Relaxed structures: BaCaZn2Ge2

In BaCaZn2Ge2, every Ge atom was replaced by Al, Si or Pb. Each began in the structure of BaCaZn2Ge2, and the atoms and the lattice relaxed within its symmetry.

BaCaZn2Ge2 (P-3m1), relaxed in HSEsol (our DFT code):
{"group": "P-3m1", "cell": {"a": 4.346, "c": 8.732}, "sites": [["Ba", "1a", 0, 0, 0], ["Ca", "1b", 0, 0, 0.5], ["Ge", "2d", "1/3", "2/3", 0.7287], ["Zn", "2d", "1/3", "2/3", 0.2846]]}

BaCaZn2Al2 (P-3m1), relaxed in PBEsol (our DFT code):
{"group": "P-3m1", "cell": {"a": 4.608, "c": 7.945}, "sites": [["Al", "2d", "1/3", "2/3", 0.693], ["Ba", "1a", 0, 0, 0], ["Ca", "1b", 0, 0, 0.5], ["Zn", "2d", "1/3", "2/3", 0.3112]]}

BaCaZn2Al2 (P-3m1), relaxed in AM05 (VASP):
{"group": "P-3m1", "cell": {"a": 4.62, "c": 7.958}, "sites": [["Al", "2d", "1/3", "2/3", 0.6915], ["Ba", "1a", 0, 0, 0], ["Ca", "1b", 0, 0, 0.5], ["Zn", "2d", "1/3", "2/3", 0.3122]]}

BaCaZn2Al2 (P-3m1), relaxed in HSEsol (our DFT code):
{"group": "P-3m1", "cell": {"a": 4.656, "c": 7.908}, "sites": [["Al", "2d", "1/3", "2/3", 0.6933], ["Ba", "1a", 0, 0, 0], ["Ca", "1b", 0, 0, 0.5], ["Zn", "2d", "1/3", "2/3", 0.3098]]}

BaCaZn2Al2 (P-3m1), relaxed in HSE06 (our DFT code):
{"group": "P-3m1", "cell": {"a": 4.705, "c": 8.013}, "sites": [["Al", "2d", "1/3", "2/3", 0.6941], ["Ba", "1a", 0, 0, 0], ["Ca", "1b", 0, 0, 0.5], ["Zn", "2d", "1/3", "2/3", 0.3092]]}

BaCaZn2Si2 (P-3m1), relaxed in PBEsol (our DFT code):
{"group": "P-3m1", "cell": {"a": 4.248, "c": 8.794}, "sites": [["Ba", "1a", 0, 0, 0], ["Ca", "1b", 0, 0, 0.5], ["Si", "2d", "1/3", "2/3", 0.7263], ["Zn", "2d", "1/3", "2/3", 0.2813]]}

BaCaZn2Si2 (P-3m1), relaxed in AM05 (VASP):
{"group": "P-3m1", "cell": {"a": 4.26, "c": 8.773}, "sites": [["Ba", "1a", 0, 0, 0], ["Ca", "1b", 0, 0, 0.5], ["Si", "2d", "1/3", "2/3", 0.7256], ["Zn", "2d", "1/3", "2/3", 0.2827]]}

BaCaZn2Si2 (P-3m1), relaxed in HSEsol (our DFT code):
{"group": "P-3m1", "cell": {"a": 4.285, "c": 8.768}, "sites": [["Ba", "1a", 0, 0, 0], ["Ca", "1b", 0, 0, 0.5], ["Si", "2d", "1/3", "2/3", 0.7274], ["Zn", "2d", "1/3", "2/3", 0.2826]]}

BaCaZn2Si2 (P-3m1), relaxed in HSE06 (our DFT code):
{"group": "P-3m1", "cell": {"a": 4.327, "c": 8.888}, "sites": [["Ba", "1a", 0, 0, 0], ["Ca", "1b", 0, 0, 0.5], ["Si", "2d", "1/3", "2/3", 0.7281], ["Zn", "2d", "1/3", "2/3", 0.282]]}

BaCaZn2Pb2 (P-3m1), relaxed in PBEsol (our DFT code):
{"group": "P-3m1", "cell": {"a": 4.766, "c": 8.379}, "sites": [["Ba", "1a", 0, 0, 0], ["Ca", "1b", 0, 0, 0.5], ["Pb", "2d", "1/3", "2/3", 0.7303], ["Zn", "2d", "1/3", "2/3", 0.3303]]}

BaCaZn2Pb2 (P-3m1), relaxed in AM05 (VASP):
{"group": "P-3m1", "cell": {"a": 4.786, "c": 8.409}, "sites": [["Ba", "1a", 0, 0, 0], ["Ca", "1b", 0, 0, 0.5], ["Pb", "2d", "1/3", "2/3", 0.7306], ["Zn", "2d", "1/3", "2/3", 0.3319]]}

BaCaZn2Pb2 (P-3m1), relaxed in HSEsol (our DFT code):
{"group": "P-3m1", "cell": {"a": 4.759, "c": 8.459}, "sites": [["Ba", "1a", 0, 0, 0], ["Ca", "1b", 0, 0, 0.5], ["Pb", "2d", "1/3", "2/3", 0.7293], ["Zn", "2d", "1/3", "2/3", 0.3225]]}

BaCaZn2Pb2 (P-3m1), relaxed in HSE06 (our DFT code):
{"group": "P-3m1", "cell": {"a": 4.812, "c": 8.659}, "sites": [["Ba", "1a", 0, 0, 0], ["Ca", "1b", 0, 0, 0.5], ["Pb", "2d", "1/3", "2/3", 0.7309], ["Zn", "2d", "1/3", "2/3", 0.3198]]}

BaCaZn2Si2 (P-3m1), held on the lattice of BaCaZn2Ge2, relaxed in r2SCAN (our DFT code):
{"group": "P-3m1", "cell": {"a": 4.349, "c": 8.926}, "sites": [["Ba", "1a", 0, 0, 0], ["Ca", "1b", 0, 0, 0.5], ["Si", "2d", "1/3", "2/3", 0.7268], ["Zn", "2d", "1/3", "2/3", 0.2825]]}

BaCaZn2Si2 (P-3m1), held on the lattice of BaCaZn2Ge2, relaxed in PBEsol (our DFT code):
{"group": "P-3m1", "cell": {"a": 4.33, "c": 8.684}, "sites": [["Ba", "1a", 0, 0, 0], ["Ca", "1b", 0, 0, 0.5], ["Si", "2d", "1/3", "2/3", 0.7255], ["Zn", "2d", "1/3", "2/3", 0.285]]}

BaCaZn2Si2 (P-3m1), held on the lattice of BaCaZn2Ge2, relaxed in AM05 (VASP):
{"group": "P-3m1", "cell": {"a": 4.349, "c": 8.672}, "sites": [["Ba", "1a", 0, 0, 0], ["Ca", "1b", 0, 0, 0.5], ["Si", "2d", "1/3", "2/3", 0.7247], ["Zn", "2d", "1/3", "2/3", 0.2866]]}

BaCaZn2Si2 (P-3m1), held on the lattice of BaCaZn2Ge2, relaxed in HSEsol (our DFT code):
{"group": "P-3m1", "cell": {"a": 4.346, "c": 8.733}, "sites": [["Ba", "1a", 0, 0, 0], ["Ca", "1b", 0, 0, 0.5], ["Si", "2d", "1/3", "2/3", 0.7273], ["Zn", "2d", "1/3", "2/3", 0.2843]]}

BaCaZn2Si2 (P-3m1), held on the lattice of BaCaZn2Ge2, relaxed in HSE06 (our DFT code):
{"group": "P-3m1", "cell": {"a": 4.394, "c": 8.871}, "sites": [["Ba", "1a", 0, 0, 0], ["Ca", "1b", 0, 0, 0.5], ["Si", "2d", "1/3", "2/3", 0.728], ["Zn", "2d", "1/3", "2/3", 0.2833]]}
